Hf3Co6AlIn2 (Immm)

Hf3Co6AlIn2 was derived from HfCo2Al (Fm-3m) by replacing 66.7% of the Al by In in an ordered pattern.

The DFT code relaxed the cell in r2SCAN, with the DFT code's soft PAW datasets, plane waves to 500 eV, Gaussian smearing of 0.1 eV. A copy was also relaxed with the hybrid HSEsol and PBEsol.

Computing times, on virtual CPUs of a shared AMD EPYC server
Method | k-points | One run
r2SCAN | 8×8×8 | 3.6 min on 2 CPUs
PBEsol | 8×8×8 | 2.1 min on 2 CPUs
HSEsol | 8×8×8 | 3.5 min on 16 CPUs
PBEsol+DMFT (w2dynamics) | 8×8×8 | not given
One run is the wall time to compute the 12-atom cell from scratch, at fixed geometry with those k-points, plus any analysis of its bands, orbitals and charges, which differs between methods. DMFT's k-points and times are for primitive cells, which can have fewer atoms, and one run covers its bands and all the iterations of its loop.

r2SCAN tends to overstate a metal's moments. HSEsol tends to make a metal's bands too wide and its moments too large, so a GGA is often nearer to measurement. HSEsol is HSE06's screened hybrid on PBEsol in place of PBE. The density of states is a broadened average over interpolated bands, and can be 20% or more from the value at the Fermi level itself. The spins were started parallel, and another order may lie lower.

Property | r2SCAN | HSEsol | PBEsol
Formation energy (eV/atom) | −0.361 | n/a | −0.399
Spin moment per atom (μB) | 0.27 | 0.68 | 0.25
Volume per atom (Å³) | 14.48 | n/a | 14.15
Bulk modulus (GPa) | n/a | n/a | 178
Density of states within 0.4 eV of E_F (states/eV per atom) | 0.52 | 0.48 | 0.58
Shear modulus (GPa) | n/a | n/a | 88

It has no band gap in r2SCAN. It has none in HSEsol either. Dynamical mean-field theory (PBEsol+DMFT in w2dynamics; U = 7.3 eV and J = 0.88 eV on Co d) describes the paramagnet at 600 K. Such results depend on U and J. The paramagnet is a Fermi liquid. It has a mass enhancement of 1.9 and no large unscreened d moment.

At 0 K, r2SCAN finds no imaginary vibration at the zone centre. Its r2SCAN energy of mixing from HfCo2Al and HfCo2In in the Fm-3m structure is +4 meV/atom.

The crystal is orthorhombic (Immm). Its primitive cell in POSCAR format:
Hf3Co6AlIn2
1.0
0 3.0684 3.0684
6.1483 0 0
-3.0742 3.0714 -6.1398
In Al Co Hf
2 1 6 3
Direct
0.0003 0.5003 0.0006
0.333 0.833 0.6661
0.6667 0.1667 0.3333
0.5056 0.2478 0.0112
0.8277 0.57 0.6555
0.1667 0.9301 0.3333
0.5056 0.7634 0.0112
0.8277 0.0855 0.6555
0.1667 0.4032 0.3333
0.0006 0.0006 0.0012
0.3327 0.3327 0.6655
0.6667 0.6667 0.3333